Au2CuAl (Cmmm)

Au2CuAl was built from Pd2CuAl (Cmmm) by replacing Pd by Au.

Method
r2SCAN: meta-GGA DFT (our DFT code), gave the structure
PBEsol: plane-wave DFT (our DFT code), relaxed for itself

Computing times, on virtual CPUs of a shared AMD EPYC server
Method | k-points | One run
r2SCAN (our DFT code) | 10×10×14 | 84 s on 1 CPU
PBEsol (our DFT code) | 10×10×14 | 52 s on 1 CPU
r2SCAN-L (VASP) | 10×10×14 | not given
r2SCAN+SOC (our DFT code) | 10×10×14 | 1.8 min on 1 CPU
HSE06 (our DFT code) | 8×8×11 | 80 s on 4 CPUs
One run is the wall time to compute the 4-atom cell from scratch, at fixed geometry with those k-points, plus any analysis of its bands, orbitals and charges, which differs between methods.

The cell's proportions changed by 33% as it relaxed. To within 0.02 Å, the relaxed crystal has the higher symmetry P4/mmm. A machine-learned potential finds that this structure, once disturbed, distorts and gains at least 13 meV per atom. In a test of crystals so near a higher symmetry, about one in twenty had stopped over 1 meV per atom short of its minimum. The plasma energy is the unscreened one, from the bands' slopes on the Fermi surface, which was sampled on a fine grid of its own, and not on the k-mesh. It is not the plasmon's energy, which is shifted by transitions between bands. Among metals that have been measured, Drude fits to optical data mostly come within 10% of such values for simple and noble metals. They are up to about 40% lower for transition metals and their compounds, and lower still for strongly correlated ones. The mean over directions is a root mean square. Spin-orbit coupling can matter with Au: in tests on metals with 5d elements, it lowered the plasma energy by 5% typically and 17% at most. The product ρλ of resistivity and mean free path follows from the Fermi surface alone, which was sampled on a fine grid of its own, and not on the k-mesh. It assumes one mean free path λ for all electrons, and gives neither ρ nor λ by itself. The smaller it is, the less resistivity a thin film's or wire's surfaces add. As a guide to real films it is rough: among metals that have been measured, fits to resistivity against thickness match it for some, and are larger for most, at times tenfold. The mean over directions is a harmonic one. Spin-orbit coupling can matter with Au: in tests on W and Pt, it raised ρλ by 10 to 25%.

Structure
The crystal is orthorhombic (Cmmm). Its primitive cell in POSCAR format:
Au2CuAl
1.0
3.0472 -3.0478 0
3.0472 3.0478 0
0 0 3.2716
Al Cu Au
1 1 2
Direct
0 0 0.5
0.5 0.5 0.5
0 0.5 0
0.5 0 0

Properties
Property | r2SCAN | PBEsol
Formation energy (eV/atom) | −0.242 | −0.269
Volume per atom (Å³) | 15.19 | 14.97
Drude plasma energy (mean over directions), in eV | 8.23 | 8.06
Resistivity times mean free path, ρλ (mean over directions), in 10⁻¹⁶ Ω m² | 9.09 | 8.93

It has no band gap in r2SCAN. It has none in HSE06 either.

Stability
At 0 K, PBEsol finds no imaginary vibration at the zone centre, though the machine-learned potential PET-OMat-S finds it unstable, with imaginary vibration in a supercell of 64 atoms (down to 49i cm⁻¹).